Relaxed structures: AgGaS2

The amount of B in AgGaS2 was varied, by putting it in place of one Ga atom in cells of 32 and 16 atoms. In each cell the atoms and the lattice relaxed.

B substituting for Ga in AgGaS2 (I-42d), 12.5% B, relaxed in HSE06:
{"group": "I-4", "cell": {"a": 8.113, "c": 20.424}, "sites": [["Ag", "4e", 0, 0, 0.2477], ["Ag", "4f", 0, 0.5, 0.0084], ["Ag", "8g", 0.2396, 0.246, 0.8712], ["B", "2d", 0, 0.5, 0.75], ["Ga", "2a", 0, 0, 0], ["Ga", "2b", 0, 0, 0.5], ["Ga", "2c", 0, 0.5, 0.25], ["Ga", "8g", 0.2337, 0.2566, 0.6294], ["S", "8g", 0.0122, 0.2351, 0.5614], ["S", "8g", 0.0185, 0.6999, 0.8029], ["S", "8g", 0.019, 0.7324, 0.3121], ["S", "8g", 0.0291, 0.2225, 0.0678]]}

B substituting for Ga in AgGaS2 (I-42d), 12.5% B, relaxed in PBEsol:
{"group": "I-4", "cell": {"a": 7.941, "c": 20.53}, "sites": [["Ag", "4e", 0, 0, 0.2463], ["Ag", "4f", 0, 0.5, 0.0079], ["Ag", "8g", 0.238, 0.2455, 0.871], ["B", "2d", 0, 0.5, 0.75], ["Ga", "2a", 0, 0, 0], ["Ga", "2b", 0, 0, 0.5], ["Ga", "2c", 0, 0.5, 0.25], ["Ga", "8g", 0.2339, 0.2555, 0.6291], ["S", "8g", 0.0076, 0.2396, 0.5613], ["S", "8g", 0.0135, 0.7368, 0.3121], ["S", "8g", 0.0158, 0.7038, 0.8028], ["S", "8g", 0.0245, 0.2273, 0.0676]]}

B substituting for Ga in AgGaS2 (I-42d), 12.5% B, relaxed in r2SCAN:
{"group": "I-4", "cell": {"a": 8.093, "c": 20.306}, "sites": [["Ag", "4e", 0, 0, 0.2458], ["Ag", "4f", 0, 0.5, 0.0083], ["Ag", "8g", 0.2385, 0.2437, 0.871], ["B", "2d", 0, 0.5, 0.75], ["Ga", "2a", 0, 0, 0], ["Ga", "2b", 0, 0, 0.5], ["Ga", "2c", 0, 0.5, 0.25], ["Ga", "8g", 0.233, 0.2553, 0.6292], ["S", "8g", 0.0103, 0.2355, 0.5615], ["S", "8g", 0.0175, 0.7336, 0.3119], ["S", "8g", 0.0188, 0.7009, 0.8032], ["S", "8g", 0.0295, 0.2235, 0.0676]]}

B substituting for Ga in AgGaS2 (I-42d), 12.5% B, relaxed in r2SCAN+D4:
{"group": "I-4", "cell": {"a": 8.061, "c": 20.189}, "sites": [["Ag", "4e", 0, 0, 0.245], ["Ag", "4f", 0, 0.5, 0.0085], ["Ag", "8g", 0.2382, 0.243, 0.871], ["B", "2d", 0, 0.5, 0.75], ["Ga", "2a", 0, 0, 0], ["Ga", "2b", 0, 0, 0.5], ["Ga", "2c", 0, 0.5, 0.25], ["Ga", "8g", 0.2324, 0.2549, 0.6293], ["S", "8g", 0.0093, 0.236, 0.5614], ["S", "8g", 0.0168, 0.7343, 0.3118], ["S", "8g", 0.0188, 0.7012, 0.8032], ["S", "8g", 0.0297, 0.2238, 0.0677]]}

B substituting for Ga in AgGaS2 (I-42d), 25% B, relaxed in HSE06:
16
Lattice="2.8467 2.8565 4.9739 -2.8467 -2.8565 4.9739 5.7114 -5.7309 0" pbc="T T T"
S 4.038 -4.277 1.162
S 1.803 -1.239 1.441
Ag 5.707 -2.87 2.517
B 2.851 -0.004 2.537
S 4.122 -1.005 3.637
S 1.581 0.996 3.637
S 4.258 -6.987 3.705
S 1.462 -4.466 3.705
Ga -0.037 -5.584 4.978
Ag 2.863 -2.739 4.989
Ga 0.046 -0.138 4.978
Ag 2.84 2.73 4.989
S 4.529 -4.319 6.135
S 1.052 -1.626 6.415
Ga 5.707 -2.87 7.422
Ag 2.851 -0.004 7.385

B substituting for Ga in AgGaS2 (I-42d), 25% B, relaxed in PBEsol:
16
Lattice="2.7881 2.7921 5.0171 -2.7881 -2.7921 5.0171 5.5812 -5.5892 0" pbc="T T T"
S 4.002 -4.178 1.184
S 1.727 -1.215 1.45
B 2.789 -0.001 2.548
Ag 5.58 -2.796 2.562
S 4.041 -1.022 3.65
S 1.538 1.019 3.65
S 4.148 -6.874 3.749
S 1.436 -4.302 3.749
Ga -0.032 -5.461 5.015
Ag 2.81 -2.645 5.042
Ga 0.035 -0.125 5.015
Ag 2.769 2.642 5.042
S 4.37 -4.206 6.201
S 1.063 -1.58 6.467
Ag 2.789 -0.001 7.422
Ga 5.58 -2.796 7.495

B substituting for Ga in AgGaS2 (I-42d), 25% B, relaxed in r2SCAN:
16
Lattice="2.8434 2.8491 4.9503 -2.8434 -2.8491 4.9503 5.6983 -5.7096 0" pbc="T T T"
S 4.046 -4.264 1.16
S 1.799 -1.242 1.43
Ag 5.695 -2.858 2.534
B 2.846 -0.003 2.524
S 4.124 -1.007 3.622
S 1.568 1.001 3.622
S 4.241 -6.978 3.686
S 1.463 -4.435 3.686
Ga -0.025 -5.569 4.951
Ag 2.86 -2.711 4.974
Ga 0.03 -0.135 4.951
Ag 2.833 2.705 4.974
S 4.502 -4.301 6.11
S 1.05 -1.612 6.38
Ag 2.846 -0.003 7.316
Ga 5.695 -2.858 7.386

B substituting for Ga in AgGaS2 (I-42d), 25% B, relaxed in r2SCAN+D4:
16
Lattice="2.8332 2.8382 4.9207 -2.8332 -2.8382 4.9207 5.6757 -5.6855 0" pbc="T T T"
S 4.038 -4.245 1.154
S 1.792 -1.238 1.421
Ag 5.673 -2.845 2.535
B 2.836 -0.002 2.509
S 4.112 -1.004 3.602
S 1.56 1 3.602
S 4.222 -6.958 3.661
S 1.459 -4.409 3.661
Ga -0.02 -5.546 4.92
Ag 2.849 -2.695 4.947
Ga 0.025 -0.135 4.92
Ag 2.822 2.691 4.947
S 4.476 -4.284 6.074
S 1.046 -1.605 6.342
Ga 5.673 -2.845 7.34
Ag 2.836 -0.002 7.256
